Relaxed structures: GeF2

In GeF2, every Ge atom was replaced by Cd, Sn or Pb. Each began in the structure of GeF2, and the atoms and the lattice relaxed within its symmetry.

GeF2 (P212121), relaxed in rev-vdW-DF2 (Quantum ESPRESSO):
{"group": "P2_12_12_1", "cell": {"a": 4.61, "b": 5.194, "c": 7.965}, "sites": [["F", "4a", 0.0375, 0.6069, 0.5357], ["F", "4a", 0.0795, 0.2295, 0.2928], ["Ge", "4a", 0.2486, 0.0124, 0.124]]}

CdF2 (Pnnm), relaxed in rev-vdW-DF2 (Quantum ESPRESSO) (doubtful):
{"group": "Pnnm", "cell": {"a": 5.117, "b": 5.125, "c": 3.553}, "sites": [["Cd", "2a", 0, 0, 0], ["F", "4g", 0.1856, 0.7993, 0.5]]}

SnF2 (P212121), relaxed in rev-vdW-DF2 (Quantum ESPRESSO) (doubtful):
{"group": "P2_12_12_1", "cell": {"a": 4.736, "b": 5.373, "c": 8.283}, "sites": [["F", "4a", 0.0395, 0.6105, 0.5433], ["F", "4a", 0.0781, 0.2198, 0.3031], ["Sn", "4a", 0.2196, 0.0042, 0.6222]]}

PbF2 (Pnma), relaxed in rev-vdW-DF2 (Quantum ESPRESSO):
{"group": "Pnma", "cell": {"a": 6.454, "b": 3.893, "c": 7.68}, "sites": [["F", "4c", 0.0255, 0.25, 0.3448], ["F", "4c", 0.1408, 0.25, 0.933], ["Pb", "4c", 0.2448, 0.25, 0.6052]]}
